Crystal record: MnFe2PtPd2 (C2/m)

This crystal was built from MnFe2PtNi2 (C2/m; itself made from NiFe by substitution) by replacing Ni by Pd.

The geometry is from PBEsol (GPAW, 650 eV cutoff) under symmetry constraints. Single-point runs followed with LDA (VASP). Values from the machine-learned potential PET-OMat-S and r2SCAN (VASP) follow a separate relaxation.

Computing times, on virtual CPUs of a shared Intel Xeon server
Method | k-points | One run
PBEsol (GPAW) | 12×12×8 | 9.1 min on 8 CPUs
LDA (VASP) | 12×12×8 | not given
r2SCAN (VASP) | 12×12×8 | not given
PET-OMat-S | n/a | under 1 s on 1 CPU
PBEsol+DMFT (w2dynamics) | 10×10×6 | not given
One run is the wall time to compute the 6-atom cell from scratch, at fixed geometry with those k-points, plus any analysis of its bands, orbitals and charges, which differs between methods. DMFT's k-points and times are for primitive cells, which can have fewer atoms, and one run covers its bands and all the iterations of its loop.

The formation energy's elemental references include antiferromagnetic fcc Mn. The density of states is a broadened average over interpolated bands, and can be 20% or more from the value at the Fermi level itself. The spins were started parallel, and another order may lie lower.

Property | PBEsol | PET-OMat-S | r2SCAN | LDA
Formation energy (eV/atom) | −0.091 | −0.166 | −0.298 | n/a
Spin moment per atom (μB) | 1.75 | n/a | 1.92 | 1.70
Volume per atom (Å³) | 13.64 | 14.26 | 14.22 | n/a
Bulk modulus (GPa) | n/a | 161 | n/a | n/a
Density of states at E_F (states/eV per atom) | 0.70 | n/a | 0.58 | 0.81

It has no band gap in PBEsol. r2SCAN-L in the program VASP has no result, as it failed a test of convergence. Dynamical mean-field theory (PBEsol+DMFT in w2dynamics; U = 6.6 eV and J = 0.82 eV on Fe d; U = 6 eV and J = 0.76 eV on Mn d; U = 5.1 eV and J = 0.7 eV on Pd d) describes the paramagnet at 600 K. Such results depend on U and J. The paramagnet is a metal whose carriers scatter off the localised d electrons of Mn, so no mass enhancement is given. It has unscreened d moments of up to 3.9 μB.

At 0 K, PET-OMat-S finds no imaginary vibration in a supercell of 48 atoms.

The crystal is monoclinic (C2/m). Its primitive cell in POSCAR format:
MnFe2PtPd2
1.0
4.1557 -1.929 0.0713
4.1557 1.929 0.0713
-1.5525 0 5.0778
Mn Fe Pd Pt
1 2 2 1
Direct
0 0 0
0.3243 0.3243 0.6501
0.6757 0.6757 0.3499
0.6627 0.6627 0.8389
0.3373 0.3373 0.1611
0 0 0.5